Relaxed structures: WMoS4

Biaxial strain was applied to WMoS4 in the (0001) plane. Positive strain is tensile. The atoms and the rest of the lattice relaxed, so that the only stress is the imposed one.

WMoS4 (P-6m2), -2% biaxial strain in the (0001) plane, relaxed in PBE+D3(BJ) (VASP):
{"group": "P-6m2", "cell": {"a": 3.088, "c": 12.183}, "sites": [["Mo", "1a", 0, 0, 0], ["S", "2g", 0, 0, 0.3687], ["S", "2h", "1/3", "2/3", 0.1302], ["W", "1d", "1/3", "2/3", 0.5]]}

WMoS4 (P-6m2), -2% biaxial strain in the (0001) plane, relaxed in LDA (SIESTA):
{"group": "P-6m2", "cell": {"a": 3.066, "c": 12.027}, "sites": [["Mo", "1a", 0, 0, 0], ["S", "2g", 0, 0, 0.3675], ["S", "2h", "1/3", "2/3", 0.1318], ["W", "1d", "1/3", "2/3", 0.5]]}

WMoS4 (P-6m2), -1% biaxial strain in the (0001) plane, relaxed in LDA (SIESTA):
{"group": "P-6m2", "cell": {"a": 3.097, "c": 11.977}, "sites": [["Mo", "1a", 0, 0, 0], ["S", "2g", 0, 0, 0.368], ["S", "2h", "1/3", "2/3", 0.1314], ["W", "1d", "1/3", "2/3", 0.5]]}

WMoS4 (P-6m2), +1% biaxial strain in the (0001) plane, relaxed in LDA (SIESTA):
{"group": "P-6m2", "cell": {"a": 3.16, "c": 11.886}, "sites": [["Mo", "1a", 0, 0, 0], ["S", "2g", 0, 0, 0.3689], ["S", "2h", "1/3", "2/3", 0.1306], ["W", "1d", "1/3", "2/3", 0.5]]}

WMoS4 (P-6m2), +2% biaxial strain in the (0001) plane, relaxed in LDA (GPAW):
{"group": "P-6m2", "cell": {"a": 3.184, "c": 11.996}, "sites": [["Mo", "1a", 0, 0, 0], ["S", "2g", 0, 0, 0.3717], ["S", "2h", "1/3", "2/3", 0.1275], ["W", "1d", "1/3", "2/3", 0.5]]}

WMoS4 (P-6m2), +2% biaxial strain in the (0001) plane, relaxed in r2SCAN+rVV10 (VASP):
{"group": "P-6m2", "cell": {"a": 3.234, "c": 12.349}, "sites": [["Mo", "1a", 0, 0, 0], ["S", "2g", 0, 0, 0.3753], ["S", "2h", "1/3", "2/3", 0.1244], ["W", "1d", "1/3", "2/3", 0.5]]}

WMoS4 (P-6m2), +2% biaxial strain in the (0001) plane, other dimensions held, relaxed in LDA (SIESTA):
{"group": "P-6m2", "cell": {"a": 3.191, "c": 11.931}, "sites": [["Mo", "1a", 0, 0, 0], ["S", "2g", 0, 0, 0.3702], ["S", "2h", "1/3", "2/3", 0.1293], ["W", "1d", "1/3", "2/3", 0.5]]}
